Computed properties of GdDyH6 (P-6m2)

GdDyH6 was built from GdH3 (P63/mmc) by making a 1 + 1 superlattice of Gd and Dy (0001) planes.

How was it computed?
VASP relaxed the cell in PBEsol, with PBE PAW potentials (H, Gd, Dy), a 520 eV cutoff, Gaussian smearing of 0.1 eV. A copy was also relaxed with the machine-learned potential MACE-MPA-0 and OFR2 (VASP).

Computing times, on virtual CPUs of a shared Intel Xeon server
Method | k-points | One run
PBEsol (VASP) | 12×12×6 | 5.7 min on 16 CPUs
OFR2 (VASP) | 12×12×6 | 7.5 min on 16 CPUs
MACE-MPA-0 | n/a | under 1 s on 1 CPU
One run is the wall time to compute the 8-atom cell from scratch, at fixed geometry with those k-points, plus any analysis of its bands, orbitals and charges, which differs between methods.

PBEsol: Without U the 4f levels lie too near the Fermi level. OFR2: Without U the 4f levels lie too near the Fermi level. OFR2 is an orbital-free form of r2SCAN, made for metals, which takes the density's Laplacian in place of the kinetic energy density. The density of states is a broadened average over interpolated bands, and can be 20% or more from the value at the Fermi level itself. The spins were started parallel, and another order may lie lower.

What does the calculation predict?
Property | PBEsol | MACE-MPA-0 | OFR2
Formation energy (eV/atom) | −0.639 | −0.685 | n/a
Spin moment per atom (μB) | 1.47 | n/a | 1.47
Volume per atom (Å³) | 9.45 | 9.68 | 9.58
Bulk modulus (GPa) | n/a | 90 | n/a
Density of states within 0.4 eV of E_F (states/eV per atom) | 0.65 | n/a | 0.55

It has no band gap in PBEsol, and the states at the Fermi level are mainly Dy f. All-electron WC in the program FLEUR has no result, as it didn't converge within the allowed steps.

What is known of its stability?
At 0 K, MACE-MPA-0 finds no imaginary vibration in a supercell of 64 atoms.

Where are the atoms?
data_GdDyH6
_symmetry_space_group_name_H-M 'P-6m2'
_symmetry_Int_Tables_number 187
_cell_length_a 3.65
_cell_length_b 3.65
_cell_length_c 6.551
_cell_angle_alpha 90
_cell_angle_beta 90
_cell_angle_gamma 120
loop_
_atom_site_label
_atom_site_fract_x
_atom_site_fract_y
_atom_site_fract_z
H1 0 0 0
H2 0 0 0.5
H3 0.6667 0.3333 0.3438
H4 0.3333 0.6667 0.1531
Dy1 0.6667 0.3333 0
Gd1 0.3333 0.6667 0.5